Relaxed structures: MgZnSiO4

One point defect at a time was put into MgZnSiO4: O vacancy (next to 1 Mg, 2 Si and 1 Zn); Si vacancy; O interstitial. The perfect cell has 28 atoms. Its lattice was held, and the atoms relaxed.

A neutral O vacancy (next to 1 Mg, 2 Si and 1 Zn) in MgZnSiO4 (Imma), 28-atom cell, relaxed in r2SCAN:
27
Lattice="0 5.6164 0 -5.7572 0 0 0 0 8.4741" pbc="T T T"
O -1.156 4.212 0.012
Mg -2.893 4.212 1.152
O -5.707 0.009 1.681
O -5.707 2.799 1.681
Zn -4.255 1.404 2.046
Zn -1.382 1.404 2.214
O -2.844 0.032 2.464
O -2.844 2.776 2.464
Mg -0.006 4.212 3.03
O -4.108 4.212 4.149
O -4.129 1.404 4.211
Si -2.935 2.837 4.233
O -1.655 4.212 4.204
Si -2.935 5.588 4.233
O -1.662 1.404 4.267
Mg -5.742 1.404 5.413
O -2.919 2.86 5.975
O -2.919 5.565 5.975
Zn -1.385 4.212 6.243
O -0.005 2.847 6.726
O -0.005 5.577 6.726
Zn -4.103 4.212 7.03
Mg -2.948 1.404 7.241
Si -0.092 0.064 8.43
O -4.593 1.404 8.417
Si -0.092 2.744 8.43
O -1.3 1.404 8.453

A neutral O vacancy (next to 1 Mg, 2 Si and 1 Zn) in MgZnSiO4 (Imma), 28-atom cell, relaxed in PBEsol:
27
Lattice="0 5.6223 0 -5.7579 0 0 0 0 8.5097" pbc="T T T"
O -1.163 4.217 0.015
Mg -2.915 4.217 1.151
O -5.7 0.009 1.689
O -5.7 2.802 1.689
Zn -4.25 1.406 2.053
Zn -1.379 1.406 2.222
O -2.838 0.031 2.474
O -2.838 2.78 2.474
Mg -0.011 4.217 3.041
O -4.133 1.406 4.226
Si -2.935 2.84 4.249
O -4.113 4.217 4.164
O -1.653 4.217 4.226
Si -2.935 5.594 4.249
O -1.662 1.406 4.286
Mg -5.742 1.406 5.439
O -2.923 2.864 6.001
O -2.923 5.57 6.001
Zn -1.392 4.217 6.274
O -0.004 2.854 6.755
O -0.004 5.579 6.755
Zn -4.109 4.217 7.05
Mg -2.943 1.406 7.273
Si -0.089 0.062 8.467
O -4.586 1.406 8.452
O -1.301 1.406 8.491
Si -0.089 2.75 8.467

A neutral Si vacancy in MgZnSiO4 (Imma), 28-atom cell, spin-polarized, relaxed in r2SCAN:
{"group": "P2/m", "cell": {"a": 5.616, "b": 5.757, "c": 8.474, "beta": 90.0}, "sites": [["Mg", "2m", 0.2527, 0, 0.6273], ["Mg", "2n", 0.2624, 0.5, 0.858], ["O", "2m", 0.022, 0, 0.2454], ["O", "2m", 0.4967, 0, 0.2154], ["O", "2n", 0.0061, 0.5, 0.2897], ["O", "2n", 0.4829, 0.5, 0.2938], ["O", "4o", 0.2513, 0.2926, 0.5036], ["O", "4o", 0.3017, 0.236, 0.0016], ["Si", "1d", 0.5, 0, 0], ["Si", "1f", 0, 0.5, 0.5], ["Si", "1h", 0.5, 0.5, 0.5], ["Zn", "4o", 0.2445, 0.2477, 0.2426]]}

A neutral Si vacancy in MgZnSiO4 (Imma), 28-atom cell, spin-polarized, relaxed in PBEsol:
{"group": "P2/m", "cell": {"a": 5.622, "b": 5.758, "c": 8.51, "beta": 90.0}, "sites": [["Mg", "2m", 0.2522, 0, 0.6272], ["Mg", "2n", 0.2618, 0.5, 0.8596], ["O", "2m", 0.0239, 0, 0.2467], ["O", "2m", 0.4981, 0, 0.2148], ["O", "2n", 0.0057, 0.5, 0.29], ["O", "2n", 0.4835, 0.5, 0.2935], ["O", "4o", 0.2516, 0.2923, 0.5033], ["O", "4o", 0.2981, 0.2344, 0.0022], ["Si", "1d", 0.5, 0, 0], ["Si", "1f", 0, 0.5, 0.5], ["Si", "1h", 0.5, 0.5, 0.5], ["Zn", "4o", 0.2447, 0.2485, 0.2407]]}

A neutral O interstitial in MgZnSiO4 (Imma), 28-atom cell, relaxed in r2SCAN:
29
Lattice="0 5.6164 0 -5.7572 0 0 0 0 8.4741" pbc="T T T"
Si -0.043 2.776 0.033
Si -0.043 5.602 0.033
O -1.271 1.381 0.122
O -1.292 4.189 0.092
Mg -2.994 4.189 1.163
O -5.591 2.797 1.732
O -5.591 5.582 1.732
Zn -4.136 1.381 1.944
Zn -1.219 1.381 2.217
O -2.685 2.77 2.498
O -2.685 5.609 2.498
Mg -0.169 4.189 3.076
O -3.986 1.381 4.076
O -4.185 4.189 4.102
O -0.426 1.381 4.179
Si -2.979 2.836 4.192
Si -2.979 5.543 4.192
O -1.768 4.189 4.373
O -1.812 1.381 4.603
Mg -4.857 1.381 5.912
O -3.207 2.787 5.976
O -3.207 5.592 5.976
Zn -4.608 4.189 6.299
Zn -1.734 4.189 6.489
Mg -1.925 1.381 6.702
O -0.298 2.769 6.74
O -0.298 5.61 6.74
O -4.629 1.381 8.324
O -4.603 4.189 8.349

A neutral O interstitial in MgZnSiO4 (Imma), 28-atom cell, relaxed in PBEsol:
29
Lattice="0 5.6223 0 -5.7579 0 0 0 0 8.5097" pbc="T T T"
Si -0.04 2.779 0.032
Si -0.04 5.609 0.032
O -1.27 1.383 0.132
O -1.293 4.194 0.097
Mg -3.003 4.194 1.175
O -5.569 2.803 1.737
O -5.569 5.585 1.737
Zn -4.118 1.383 1.942
Zn -1.197 1.383 2.232
O -2.666 2.771 2.511
O -2.666 5.617 2.511
Mg -0.179 4.194 3.085
O -3.996 1.383 4.082
O -4.19 4.194 4.111
O -0.437 1.383 4.193
Si -2.98 2.839 4.21
Si -2.98 5.549 4.21
O -1.765 4.194 4.4
O -1.814 1.383 4.64
Mg -4.877 1.383 5.919
O -3.22 2.79 5.999
O -3.22 5.598 5.999
Zn -4.615 4.194 6.325
Zn -1.739 4.194 6.517
Mg -1.951 1.383 6.752
O -0.309 2.771 6.769
O -0.309 5.617 6.769
O -4.618 1.383 8.351
O -4.598 4.194 8.375
